Relaxed structures: In2GaAlN4

Films of In2GaAlN4 with (11-20) faces were cut to different thicknesses. Each has the bulk's composition, and bare surfaces. Indices refer to the conventional cell of the ordered crystal (P3m1). The in-plane lattice was held at the bulk's, and all atoms relaxed.

The (11-20) surface of In2GaAlN4 (P3m1), 5.1 Å film, relaxed in PBE (Quantum ESPRESSO):
24
Lattice="11.0524 0 0 0 5.8397 0 0 0 16.3709" pbc="T T F"
N 9.036 1.092 6.286
N 1.019 4.783 6.375
In 0.056 0.794 6.487
In 8.105 5.06 6.518
N 6.021 4.87 6.554
N 3.451 0.924 6.682
Ga 5.293 0.763 6.796
Al 2.761 5.061 6.798
N 0.931 1.885 8.185
Al 2.84 1.959 8.185
N 6.096 1.977 8.185
In 8.328 1.968 8.185
In 0.174 3.878 8.185
N 3.42 3.864 8.185
Ga 5.446 3.87 8.185
N 9.041 3.982 8.185
Ga 5.293 0.763 9.574
Al 2.761 5.061 9.573
N 3.451 0.924 9.689
N 6.021 4.87 9.817
In 0.056 0.794 9.884
In 8.105 5.06 9.853
N 1.019 4.783 9.996
N 9.036 1.092 10.085

The (11-20) surface of In2GaAlN4 (P3m1), 6.7 Å film, relaxed in PBE (Quantum ESPRESSO):
32
Lattice="11.0524 0 0 0 5.8397 0 0 0 18.0564" pbc="T T F"
N 9.039 1.08 6.231
N 1.029 4.804 6.343
In 0.06 0.809 6.487
In 8.105 5.059 6.519
N 6.028 4.889 6.601
N 3.458 0.89 6.791
Ga 5.289 0.756 6.927
Al 2.739 5.057 6.892
N 0.929 1.899 8.147
In 8.276 1.964 8.065
In 0.14 3.879 8.064
Ga 5.42 3.864 8.134
N 9.025 3.963 8.124
Al 2.828 1.966 8.178
N 6.07 1.976 8.216
N 3.407 3.863 8.204
N 6.07 4.896 9.841
N 3.407 0.943 9.852
Ga 5.42 0.944 9.922
N 9.025 1.043 9.932
N 0.929 4.818 9.91
Al 2.828 4.886 9.879
In 0.14 0.959 9.992
In 8.276 4.884 9.992
Ga 5.289 3.676 11.13
Al 2.739 2.137 11.165
N 3.458 3.81 11.265
N 6.028 1.969 11.456
In 8.105 2.14 11.538
In 0.06 3.729 11.57
N 1.029 1.884 11.714
N 9.039 4 11.825

The (11-20) surface of In2GaAlN4 (P3m1), 8.4 Å film, relaxed in PBE (Quantum ESPRESSO):
40
Lattice="11.0524 0 0 0 5.8397 0 0 0 19.7419" pbc="T T F"
N 9.041 1.071 6.185
N 1.053 4.797 6.325
In 0.067 0.795 6.433
In 8.089 5.058 6.465
N 6.017 4.884 6.636
N 3.457 0.895 6.827
Ga 5.284 0.754 6.944
Al 2.747 5.057 6.923
In 8.282 1.951 8.035
N 0.925 1.908 8.094
In 0.143 3.888 8.051
N 9.023 3.953 8.066
Al 2.824 1.961 8.233
N 6.074 1.986 8.238
Ga 5.416 3.876 8.209
N 3.405 3.861 8.264
In 0.125 0.961 9.871
N 3.383 0.993 9.871
Ga 5.4 0.984 9.871
N 9.003 1.026 9.871
N 0.945 4.817 9.871
Al 2.848 4.874 9.871
N 5.995 4.877 9.871
In 8.208 4.868 9.871
Al 2.824 1.961 11.509
N 6.074 1.986 11.504
N 3.405 3.861 11.478
Ga 5.416 3.876 11.533
N 0.925 1.908 11.648
In 8.282 1.951 11.707
In 0.143 3.888 11.691
N 9.023 3.953 11.676
Ga 5.284 0.754 12.798
Al 2.747 5.057 12.819
N 3.457 0.895 12.915
N 6.017 4.884 13.106
In 0.067 0.795 13.309
In 8.089 5.058 13.277
N 1.053 4.797 13.417
N 9.041 1.071 13.557
